Relaxed structures: WMoO6

One point defect at a time was put into WMoO6: Mo vacancy; W vacancy; Mo-on-W antisite. The perfect cell has 32 atoms. Its lattice was held, and the atoms relaxed.

A neutral W vacancy in WMoO6 (P4/n), 32-atom cell, spin-polarized, relaxed in PBEsol (Quantum ESPRESSO):
{"group": "I4", "cell": {"a": 7.347, "c": 15.916}, "sites": [["Mo", "2a", 0, 0, 0.3488], ["Mo", "2a", 0, 0, 0.8547], ["Mo", "4b", 0, 0.5, 0.1383], ["O", "2a", 0, 0, 0.2416], ["O", "2a", 0, 0, 0.6089], ["O", "2a", 0, 0, 0.7504], ["O", "2a", 0, 0, 0.9921], ["O", "4b", 0, 0.5, 0.0002], ["O", "4b", 0, 0.5, 0.248], ["O", "8c", 0.0292, 0.7501, 0.1212], ["O", "8c", 0.031, 0.7539, 0.6171], ["O", "8c", 0.0485, 0.2445, 0.3752], ["O", "8c", 0.0491, 0.2523, 0.8718], ["W", "2a", 0, 0, 0.101], ["W", "4b", 0, 0.5, 0.3903]]}

A neutral Mo-on-W antisite in WMoO6 (P4/n), 32-atom cell, relaxed in PBEsol (Quantum ESPRESSO):
{"group": "I4", "cell": {"a": 7.347, "c": 15.916}, "sites": [["Mo", "2a", 0, 0, 0.3554], ["Mo", "2a", 0, 0, 0.606], ["Mo", "2a", 0, 0, 0.8561], ["Mo", "4b", 0, 0.5, 0.1439], ["O", "2a", 0, 0, 0.2471], ["O", "2a", 0, 0, 0.498], ["O", "2a", 0, 0, 0.7481], ["O", "2a", 0, 0, 0.9967], ["O", "4b", 0, 0.5, 0.0032], ["O", "4b", 0, 0.5, 0.2525], ["O", "8c", 0.0481, 0.7501, 0.6255], ["O", "8c", 0.0493, 0.7494, 0.1257], ["O", "8c", 0.0497, 0.2497, 0.8743], ["O", "8c", 0.0498, 0.2488, 0.3745], ["W", "2a", 0, 0, 0.1065], ["W", "4b", 0, 0.5, 0.3933]]}
